Relaxed structures: CsGeI3

In CsGeI3, a fraction x of the Cs atoms was replaced by K. Every composition used one cell of 10 atoms with 2 of these sites, and the atoms and the lattice relaxed.

CsGeI3 (R3m), relaxed in WC (SIESTA):
{"group": "R3m", "cell": {"a": 8.217, "c": 10.171}, "sites": [["Cs", "3a", 0, 0, 0.0085], ["Ge", "3a", 0, 0, 0.53], ["I", "9b", 0.005, 0.5025, 0.0078]]}

CsKGe2I6 (R3m), unstable to distortion according to a learned potential, relaxed in WC (SIESTA):
{"group": "R3m", "cell": {"a": 8.181, "c": 20.485}, "sites": [["Cs", "3a", 0, 0, 0.5013], ["Ge", "3a", 0, 0, 0.2637], ["Ge", "3a", 0, 0, 0.763], ["I", "9b", 0.1694, 0.3388, 0.3349], ["I", "9b", 0.17, 0.34, 0.8341], ["K", "3a", 0, 0, 0.0271]]}

KGeI3 (R3m), relaxed in WC (SIESTA):
{"group": "R3m", "cell": {"a": 8.139, "c": 10.333}, "sites": [["Ge", "3a", 0, 0, 0.5229], ["I", "9b", 0.0071, 0.5035, 0.9963], ["K", "3a", 0, 0, 0.0502]]}
